Relaxed structures: TiNbZn4

One point defect at a time was put into TiNbZn4: Zn vacancy; Ti-on-Zn antisite; Ti-on-Nb antisite. The perfect cell has 24 atoms. Its lattice was held, and the atoms relaxed.

A neutral Zn vacancy in TiNbZn4 (F-43m), 24-atom cell, relaxed in r2SCAN:
{"group": "R3m", "cell": {"a": 9.988, "c": 12.233}, "sites": [["Nb", "3a", 0, 0, 0.7491], ["Nb", "9b", 0.0033, 0.5016, 0.7511], ["Ti", "3a", 0, 0, 0.0034], ["Ti", "9b", 0.1718, 0.3436, 0.3325], ["Zn", "9b", 0.0002, 0.5001, 0.3751], ["Zn", "9b", 0.0822, 0.1644, 0.5322], ["Zn", "9b", 0.164, 0.082, 0.2159], ["Zn", "18c", 0, 0.2508, 0.8753]]}

A neutral Zn vacancy in TiNbZn4 (F-43m), 24-atom cell, relaxed in PBEsol:
{"group": "R3m", "cell": {"a": 9.925, "c": 12.156}, "sites": [["Nb", "3a", 0, 0, 0.7477], ["Nb", "9b", 0.0057, 0.5029, 0.7513], ["Ti", "3a", 0, 0, 0.0039], ["Ti", "9b", 0.1719, 0.3437, 0.3324], ["Zn", "9b", 0.0006, 0.5003, 0.375], ["Zn", "9b", 0.0822, 0.1644, 0.5303], ["Zn", "9b", 0.1642, 0.0821, 0.2181], ["Zn", "18c", 0.0826, 0.4159, 0.542]]}

A neutral Ti-on-Zn antisite in TiNbZn4 (F-43m), 24-atom cell, relaxed in r2SCAN:
{"group": "R3m", "cell": {"a": 9.988, "c": 12.233}, "sites": [["Nb", "3a", 0, 0, 0.752], ["Nb", "9b", 0.1678, 0.3356, 0.0818], ["Ti", "3a", 0, 0, 0.3754], ["Ti", "3a", 0, 0, 0.999], ["Ti", "9b", 0.1673, 0.3346, 0.334], ["Zn", "9b", 0.084, 0.168, 0.5461], ["Zn", "9b", 0.167, 0.3339, 0.7083], ["Zn", "9b", 0.1684, 0.0842, 0.2049], ["Zn", "18c", 0.0844, 0.4177, 0.5414]]}

A neutral Ti-on-Zn antisite in TiNbZn4 (F-43m), 24-atom cell, relaxed in PBEsol:
{"group": "R3m", "cell": {"a": 9.925, "c": 12.156}, "sites": [["Nb", "3a", 0, 0, 0.7519], ["Nb", "9b", 0.1683, 0.3365, 0.0814], ["Ti", "3a", 0, 0, 0.3755], ["Ti", "3a", 0, 0, 0.9991], ["Ti", "9b", 0.167, 0.3341, 0.3344], ["Zn", "9b", 0.0839, 0.1678, 0.5463], ["Zn", "9b", 0.1669, 0.3339, 0.7083], ["Zn", "9b", 0.1679, 0.0839, 0.2046], ["Zn", "18c", 0.0841, 0.4175, 0.5414]]}

A neutral Ti-on-Nb antisite in TiNbZn4 (F-43m), 24-atom cell, relaxed in r2SCAN:
{"group": "P-43m", "cell": {"a": 7.063}, "sites": [["Nb", "3c", 0, 0.5, 0.5], ["Ti", "1a", 0, 0, 0], ["Ti", "4e", 0.2527, 0.2527, 0.7473], ["Zn", "4e", 0.3749, 0.3749, 0.3749], ["Zn", "12i", 0.1249, 0.1249, 0.3749]]}

A neutral Ti-on-Nb antisite in TiNbZn4 (F-43m), 24-atom cell, relaxed in PBEsol:
{"group": "P-43m", "cell": {"a": 7.018}, "sites": [["Nb", "3c", 0, 0.5, 0.5], ["Ti", "1a", 0, 0, 0], ["Ti", "4e", 0.2525, 0.2525, 0.7475], ["Zn", "4e", 0.3749, 0.3749, 0.3749], ["Zn", "12i", 0.1249, 0.1249, 0.3749]]}
